Li2BaSrB6S12 (P1)

This crystal was derived from LiBaB3S6 (Cc) by replacing 50% of the Ba by Sr in an ordered pattern.

Method
PBE: plane-wave DFT (Quantum ESPRESSO), gave the structure
PBE0: hybrid DFT (VASP), at the PBE geometry

Computing times, on virtual CPUs of a shared server
Method | k-points | One run
PBE (Quantum ESPRESSO) | 3×3×3 | 3.6 min on 8 CPUs
r2SCAN (VASP) | 3×3×3 | not given
PBE0 (VASP) | 2×2×2 | not given
One run is the wall time to compute the 22-atom cell from scratch, at fixed geometry with those k-points, plus any analysis of its bands, orbitals and charges, which differs between methods.

The PBE0 k-mesh misses a band edge, which was reached by a step of 0.10 eV along the PBE bands. The formation energy's elemental references include the S8 molecule.

Structure
The crystal is triclinic, P1 (No. 1), with a = 8.337 Å, b = 8.735 Å, c = 8.795 Å, α = 60.6°, β = 66.2°, γ = 67.2°. Its sites are Li (0.935, 0.702, 0.501), (0.428, 0.500, 0.702); B (0.553, 0.759, 0.836), (0.045, 0.835, 0.766), (0.437, 0.020, 0.022), (0.949, 0.022, 0.019), (0.535, 0.614, 0.239), (0.025, 0.241, 0.612); S (0.076, 0.436, 0.413), (0.436, 0.838, 0.246), (0.994, 0.811, 0.998), (0.068, 0.045, 0.564), (0.589, 0.725, 0.640), (0.595, 0.421, 0.432), (0.586, 0.560, 0.045), (0.493, 0.993, 0.811), (0.381, 0.245, 0.011), (0.908, 0.016, 0.239), (0.080, 0.634, 0.739), (0.945, 0.246, 0.835); Sr (0.974, 0.380, 0.143); Ba (0.476, 0.144, 0.373).

Stability
At 0 K, the machine-learned potential PET-OMAD-S finds no imaginary vibration at the zone centre.

Properties
Property | PBE | PBE0
Band gap (eV) | 2.81 | 4.63
Formation energy (eV/atom) | −0.928 | n/a
Volume per atom (Å³) | 22.54 | n/a

In PBE the gap is indirect; the valence edge is mainly S p; the conduction edge is mainly B p and S p.